Relaxed structures: Sc2RuCo

In Sc2RuCo, one Co atom in 8 was replaced by Mn, Ni or Pd. All runs used one cell of 32 atoms, in which the atoms and the lattice relaxed.

Sc2RuCo (P4/mmm), relaxed in r2SCAN+rVV10:
{"group": "P4/mmm", "cell": {"a": 3.146, "c": 6.247}, "sites": [["Co", "1c", 0.5, 0.5, 0], ["Ru", "1d", 0.5, 0.5, 0.5], ["Sc", "2g", 0, 0, 0.2472]]}

Sc2RuCo (P4/mmm), relaxed in HSE06:
{"group": "P4/mmm", "cell": {"a": 3.154, "c": 6.259}, "sites": [["Co", "1c", 0.5, 0.5, 0], ["Ru", "1d", 0.5, 0.5, 0.5], ["Sc", "2g", 0, 0, 0.248]]}

Mn substituting for Co in Sc2RuCo (P4/mmm), 1 in 8, spin-polarized, relaxed in r2SCAN:
{"group": "I4/mmm", "cell": {"a": 9.051, "c": 12.571}, "sites": [["Co", "2b", 0, 0, 0.5], ["Co", "4c", 0, 0.5, 0], ["Co", "8h", 0.2462, 0.2462, 0], ["Mn", "2a", 0, 0, 0], ["Ru", "4d", 0, 0.5, 0.25], ["Ru", "4e", 0, 0, 0.2449], ["Ru", "8f", 0.25, 0.25, 0.25], ["Sc", "16n", 0, 0.248, 0.3763], ["Sc", "16n", 0, 0.2569, 0.1269]]}

Mn substituting for Co in Sc2RuCo (P4/mmm), 1 in 8, spin-polarized, relaxed in PBEsol:
{"group": "I4/mmm", "cell": {"a": 8.896, "c": 12.443}, "sites": [["Co", "2b", 0, 0, 0.5], ["Co", "4c", 0, 0.5, 0], ["Co", "8h", 0.2466, 0.2466, 0], ["Mn", "2a", 0, 0, 0], ["Ru", "4d", 0, 0.5, 0.25], ["Ru", "4e", 0, 0, 0.2443], ["Ru", "8f", 0.25, 0.25, 0.25], ["Sc", "16n", 0, 0.2479, 0.3769], ["Sc", "16n", 0, 0.2565, 0.1258]]}

Ni substituting for Co in Sc2RuCo (P4/mmm), 1 in 8, relaxed in r2SCAN:
{"group": "I4/mmm", "cell": {"a": 8.941, "c": 12.533}, "sites": [["Co", "2b", 0, 0, 0.5], ["Co", "4c", 0, 0.5, 0], ["Co", "8h", 0.2496, 0.2496, 0.5], ["Ni", "2a", 0, 0, 0], ["Ru", "4d", 0, 0.5, 0.25], ["Ru", "4e", 0, 0, 0.2493], ["Ru", "8f", 0.25, 0.25, 0.25], ["Sc", "16n", 0, 0.2496, 0.3763], ["Sc", "16n", 0, 0.2518, 0.1245]]}

Ni substituting for Co in Sc2RuCo (P4/mmm), 1 in 8, relaxed in PBEsol:
{"group": "I4/mmm", "cell": {"a": 8.866, "c": 12.419}, "sites": [["Co", "2b", 0, 0, 0.5], ["Co", "4c", 0, 0.5, 0], ["Co", "8h", 0.2497, 0.2497, 0.5], ["Ni", "2a", 0, 0, 0], ["Ru", "4d", 0, 0.5, 0.25], ["Ru", "4e", 0, 0, 0.2491], ["Ru", "8f", 0.25, 0.25, 0.25], ["Sc", "16n", 0, 0.2495, 0.3766], ["Sc", "16n", 0, 0.2518, 0.1242]]}

Pd substituting for Co in Sc2RuCo (P4/mmm), 1 in 8, relaxed in r2SCAN:
{"group": "I4/mmm", "cell": {"a": 8.965, "c": 12.574}, "sites": [["Co", "2b", 0, 0, 0.5], ["Co", "4c", 0, 0.5, 0], ["Co", "8h", 0.2491, 0.2491, 0.5], ["Pd", "2a", 0, 0, 0], ["Ru", "4d", 0, 0.5, 0.25], ["Ru", "4e", 0, 0, 0.2504], ["Ru", "8f", 0.25, 0.25, 0.25], ["Sc", "16n", 0, 0.2488, 0.3768], ["Sc", "16n", 0, 0.2548, 0.1262]]}

Pd substituting for Co in Sc2RuCo (P4/mmm), 1 in 8, relaxed in PBEsol:
{"group": "I4/mmm", "cell": {"a": 8.889, "c": 12.461}, "sites": [["Co", "2b", 0, 0, 0.5], ["Co", "4c", 0, 0.5, 0], ["Co", "8h", 0.2494, 0.2494, 0.5], ["Pd", "2a", 0, 0, 0], ["Ru", "4d", 0, 0.5, 0.25], ["Ru", "4e", 0, 0, 0.25], ["Ru", "8f", 0.25, 0.25, 0.25], ["Sc", "16n", 0, 0.2486, 0.377], ["Sc", "16n", 0, 0.2549, 0.1259]]}

Pd substituting for Co in Sc2RuCo (P4/mmm), 1 in 8, relaxed in r2SCAN+rVV10:
{"group": "I4/mmm", "cell": {"a": 8.934, "c": 12.533}, "sites": [["Co", "2b", 0, 0, 0.5], ["Co", "4c", 0, 0.5, 0], ["Co", "8h", 0.2492, 0.2492, 0.5], ["Pd", "2a", 0, 0, 0], ["Ru", "4d", 0, 0.5, 0.25], ["Ru", "4e", 0, 0, 0.2504], ["Ru", "8f", 0.25, 0.25, 0.25], ["Sc", "16n", 0, 0.2488, 0.3769], ["Sc", "16n", 0, 0.2548, 0.1261]]}

Pd substituting for Co in Sc2RuCo (P4/mmm), 1 in 8, relaxed in HSE06:
{"group": "I4/mmm", "cell": {"a": 8.955, "c": 12.574}, "sites": [["Co", "2b", 0, 0, 0.5], ["Co", "4c", 0, 0.5, 0], ["Co", "8h", 0.249, 0.249, 0.5], ["Pd", "2a", 0, 0, 0], ["Ru", "4d", 0, 0.5, 0.25], ["Ru", "4e", 0, 0, 0.2507], ["Ru", "8f", 0.25, 0.25, 0.25], ["Sc", "16n", 0, 0.2492, 0.3763], ["Sc", "16n", 0, 0.2549, 0.1267]]}
